Li2Mn9O19 (C2/m)

The starting structure is that of Na2Ti9O19 (C2/m), with Ti replaced by Mn, and Na replaced by Li.

Method
VASP relaxed the atoms and the lattice in PBE+U, with PBE PAW potentials (Li_sv, O, Mn_pv), a 520 eV cutoff, Gaussian smearing of 0.05 eV, U = 3.9 eV on Mn d and 6×6×2 k-points along the computed cell's own vectors. r2SCAN was run once at that geometry, with no U, from the same starting spins. The spins are collinear and spin–orbit coupling is left out, so no moment has an orbital part. An atom's moment is the part within a sphere round it, so the atoms' moments needn't add up to the cell's. In a test, such moments on V to Ni lay typically 0.2 to 0.4 μB from measured ordered moments. In a test, a search of spin orders like the one below ended with antiparallel spins for three in four known antiferromagnets, and with parallel ones for seven in eight ferromagnets.

Computing times, on virtual CPUs of a shared server
Method | k-points | Work | Runs | Total CPU time
PBE+U (VASP) | 6×6×2 | 1 cell of 30 atoms, relaxed | 5 | 14 h
r2SCAN (VASP) | 6×6×2 | 1 cell of 30 atoms, fixed geometry | 1 | 5.6 h
A total includes any relaxation, mostly from another method's geometry, and further runs for band edges, spin states, other properties or references, whose cells and meshes can differ.

In a metal, r2SCAN tends to overstate moments. The PBE+U formation energy is against the pure elements, each relaxed by the same method but with no U on Mn. It includes the fitted corrections of Wang et al. (2021) that the Materials Project uses: −0.687 eV for each O and −1.668 eV for each Mn. In a test on known compounds, such values lay typically 0.05 eV per atom from measured enthalpies, and over 0.18 in one case of ten. It doesn't show whether the crystal is stable against other compounds.

Structure
The crystal is monoclinic, C2/m (No. 12), with a = 11.914 Å, b = 3.822 Å, c = 15.019 Å, β = 104.9°. These and the sites are of the conventional cell, and the computed one has 30 atoms.

Element | Site | Position | Spin moment in PBE+U (μB) | Spin moment in r2SCAN (μB)
Li | 4i | 0.3536, 0, 0.5546 | 0.00 | 0.00
O | 4i | 0.2461, 0, 0.2722 | −0.17 | −0.07
O | 4i | 0.1162, 0, 0.0009 | −0.24 | 0.01
O | 4i | 0.0793, 0, 0.7419 | −0.08 | 0.02
O | 4i | 0.3475, 0, 0.1160 | −0.14 | −0.01
O | 4i | 0.1026, 0, 0.4168 | −0.13 | 0.00
O | 4i | 0.6208, 0, 0.3007 | −0.14 | −0.04
O | 4i | 0.1591, 0, 0.5846 | −0.21 | −0.01
O | 4i | 0.7233, 0, 0.1407 | −0.17 | −0.07
O | 2d | 0, 1/2, 1/2 | −0.32 | −0.10
O | 4i | 0.0485, 0, 0.1562 | −0.08 | 0.03
Mn | 4i | 0.1895, 0, 0.1204 | 3.28 | 2.92
Mn | 4i | 0.0827, 0, 0.2899 | 3.28 | 2.99
Mn | 4i | 0.1163, 0, 0.8780 | 3.35 | 3.03
Mn | 4i | 0.2185, 0, 0.7067 | 3.26 | 2.91
Mn | 2c | 0, 0, 1/2 | 3.43 | 2.99

Results
Property | Method and value
Net spin moment of the 30-atom cell | PBE+U gives 27.00 μB, r2SCAN gives 27.00 μB
Formation energy | PBE+U gives −1.750 eV/atom
Volume | PBE+U gives 11.01 Å³ per atom

In PBE+U the state given has parallel spins, and no gap or one of under 0.1 eV. Its spins started with sizes of 5 μB on Mn. The crystal was first relaxed from a start with parallel spins, and two other patterns of signs were then tried at that geometry. The first state is the one given. The nearest other had antiparallel spins that don't cancel, with a net moment of 3.00 μB for this cell, and lay 69 meV per atom of Mn above it. An order that wasn't tried may lie lower. The relaxation kept the symmetry of the atoms and their starting spins. Any distortions of under 0.02 Å were then averaged out.